Relaxed structures: In3GaAs4

The amount of Zn in In3GaAs4 was varied, by putting it in place of one In atom (site 3 of 3) in cells of 32 and 16 atoms. In each cell the atoms and the lattice relaxed.

Zn substituting for In (site 3 of 3) in In3GaAs4 (R3m), 8.33% Zn, relaxed in r2SCAN (VASP):
{"group": "R3m", "cell": {"a": 8.422, "c": 41.576}, "sites": [["As", "3a", 0, 0, 0.2499], ["As", "3a", 0, 0, 0.5038], ["As", "3a", 0, 0, 0.7508], ["As", "3a", 0, 0, 0.999], ["As", "9b", 0.0184, 0.5092, 0.9978], ["As", "9b", 0.1667, 0.3334, 0.8374], ["As", "9b", 0.1669, 0.3337, 0.5804], ["As", "9b", 0.1673, 0.3346, 0.0847], ["Ga", "3a", 0, 0, 0.5629], ["Ga", "9b", 0.1692, 0.3383, 0.8966], ["In", "3a", 0, 0, 0.062], ["In", "3a", 0, 0, 0.8143], ["In", "9b", 0.0003, 0.5001, 0.8145], ["In", "9b", 0.0005, 0.5003, 0.0606], ["In", "9b", 0.0056, 0.5028, 0.3108], ["Zn", "3a", 0, 0, 0.3092]]}

Zn substituting for In (site 3 of 3) in In3GaAs4 (R3m), 8.33% Zn, relaxed in PBEsol (VASP):
{"group": "R3m", "cell": {"a": 8.401, "c": 41.473}, "sites": [["As", "3a", 0, 0, 0.0011], ["As", "3a", 0, 0, 0.2493], ["As", "3a", 0, 0, 0.4961], ["As", "3a", 0, 0, 0.75], ["As", "9b", 0, 0.5, 0.4959], ["As", "9b", 0.0005, 0.5002, 0.7529], ["As", "9b", 0.0013, 0.5007, 0.2487], ["As", "9b", 0.1764, 0.3528, 0.3356], ["Ga", "3a", 0, 0, 0.4369], ["Ga", "9b", 0.005, 0.5025, 0.4366], ["In", "3a", 0, 0, 0.1858], ["In", "3a", 0, 0, 0.9381], ["In", "9b", 0.1668, 0.3336, 0.5189], ["In", "9b", 0.1669, 0.3338, 0.2729], ["In", "9b", 0.1697, 0.3394, 0.0226], ["Zn", "3a", 0, 0, 0.6909]]}

Zn substituting for In (site 3 of 3) in In3GaAs4 (R3m), 16.7% Zn, relaxed in r2SCAN (VASP):
16
Lattice="-2.1009 3.6388 0 2.1009 3.6388 0 0 -2.4259 -27.4409" pbc="T T T"
As 0 4.852 -27.395
Ga 0 4.852 -24.948
As 0 2.426 -24.193
In 0 2.426 -21.549
As 0 0 -20.589
In 0 0 -17.955
As 0 4.852 -16.997
In 0 4.852 -14.356
As 0 2.426 -13.408
Ga 0 2.426 -10.928
As 0 0 -10.215
Zn 0 0 -7.711
As 0 4.852 -7.148
In 0 4.852 -4.542
As 0 2.426 -3.535
In 0 2.426 -0.918

Zn substituting for In (site 3 of 3) in In3GaAs4 (R3m), 16.7% Zn, relaxed in PBEsol (VASP):
16
Lattice="-2.0945 3.6278 0 2.0945 3.6278 0 0 -2.4185 -27.3462" pbc="T T T"
As 0 4.837 -27.305
Ga 0 4.837 -24.856
As 0 2.419 -24.11
In 0 2.419 -21.474
As 0 0 -20.514
In 0 0 -17.89
As 0 4.837 -16.931
In 0 4.837 -14.3
As 0 2.419 -13.348
Ga 0 2.419 -10.873
As 0 0 -10.164
Zn 0 0 -7.673
As 0 4.837 -7.152
In 0 4.837 -4.549
As 0 2.419 -3.538
In 0 2.419 -0.929
